Relaxed structures: Al2Cu

Films of Al2Cu with (100) faces were cut to different thicknesses. Each has the bulk's composition, and bare surfaces. The in-plane lattice was held at the bulk's, and all atoms relaxed.

Al2Cu (I4/mcm), relaxed in PBE (doubtful: the k-mesh, or the interpolation on it, may be too coarse):
{"group": "I4/mcm", "cell": {"a": 6.08, "c": 4.839}, "sites": [["Al", "8h", 0.1579, 0.3421, 0.5], ["Cu", "4a", 0, 0, 0.25]]}

The (100) surface of Al2Cu (I4/mcm), 6.1 Å film, relaxed in PBE (doubtful: the k-mesh, or the interpolation on it, may be too coarse):
12
Lattice="4.8395 0 0 0 6.0797 0 0 0 17.9602" pbc="T T F"
Al 2.42 0.949 6.587
Al 0 5.131 6.587
Cu 1.21 3.04 7.428
Cu 3.63 3.04 7.428
Al 0 1.019 8.451
Al 2.42 5.061 8.451
Al 2.42 2.021 9.509
Al 0 4.059 9.509
Cu 1.21 0 10.532
Cu 3.63 0 10.532
Al 0 2.091 11.373
Al 2.42 3.989 11.373

The (100) surface of Al2Cu (I4/mcm), 9.1 Å film, relaxed in PBE (doubtful: the k-mesh, or the interpolation on it, may be too coarse):
18
Lattice="4.8395 0 0 0 6.0797 0 0 0 21" pbc="T T F"
Al 2.42 0.966 6.836
Al 0 5.114 6.836
Cu 1.21 3.04 7.514
Cu 3.63 3.04 7.514
Al 0 1.092 8.514
Al 2.42 4.988 8.514
Al 2.42 2.074 9.594
Al 0 4.005 9.594
Cu 1.21 0 10.5
Cu 3.63 0 10.5
Al 0 2.074 11.406
Al 2.42 4.005 11.406
Al 2.42 1.092 12.486
Al 0 4.988 12.486
Cu 1.21 3.04 13.486
Cu 3.63 3.04 13.486
Al 0 0.966 14.164
Al 2.42 5.114 14.164

The (100) surface of Al2Cu (I4/mcm), 12.2 Å film, relaxed in PBE (doubtful: the k-mesh, or the interpolation on it, may be too coarse):
24
Lattice="4.8395 0 0 0 6.0797 0 0 0 24.0397" pbc="T T F"
Al 2.42 0.941 6.673
Al 0 5.139 6.673
Cu 1.21 3.04 7.453
Cu 3.63 3.04 7.453
Al 0 1.038 8.499
Al 2.42 5.041 8.499
Al 2.42 2.072 9.522
Al 0 4.008 9.522
Cu 1.21 0 10.551
Cu 3.63 0 10.551
Al 0 2.084 11.417
Al 2.42 3.996 11.417
Al 2.42 0.956 12.623
Al 0 5.123 12.623
Cu 1.21 3.04 13.489
Cu 3.63 3.04 13.489
Al 0 0.968 14.518
Al 2.42 5.112 14.518
Al 2.42 2.002 15.541
Al 0 4.078 15.541
Cu 1.21 0 16.587
Cu 3.63 0 16.587
Al 0 2.099 17.367
Al 2.42 3.981 17.367

The (100) surface of Al2Cu (I4/mcm), 15.2 Å film, relaxed in PBE (doubtful: the k-mesh, or the interpolation on it, may be too coarse):
30
Lattice="4.8395 0 0 0 6.0797 0 0 0 27.0794" pbc="T T F"
Al 2.42 0.966 6.71
Al 0 5.114 6.71
Cu 1.21 3.04 7.493
Cu 3.63 3.04 7.493
Al 0 1.042 8.503
Al 2.42 5.038 8.503
Al 2.42 2.069 9.567
Al 0 4.011 9.567
Cu 1.21 0 10.535
Cu 3.63 0 10.535
Al 0 2.071 11.455
Al 2.42 4.008 11.455
Al 2.42 0.963 12.585
Al 0 5.117 12.585
Cu 1.21 3.04 13.54
Cu 3.63 3.04 13.54
Al 0 0.963 14.494
Al 2.42 5.117 14.494
Al 2.42 2.071 15.624
Al 0 4.008 15.624
Cu 1.21 0 16.544
Cu 3.63 0 16.544
Al 0 2.069 17.513
Al 2.42 4.011 17.513
Al 2.42 1.042 18.576
Al 0 5.038 18.576
Cu 1.21 3.04 19.587
Cu 3.63 3.04 19.587
Al 0 0.966 20.369
Al 2.42 5.114 20.369
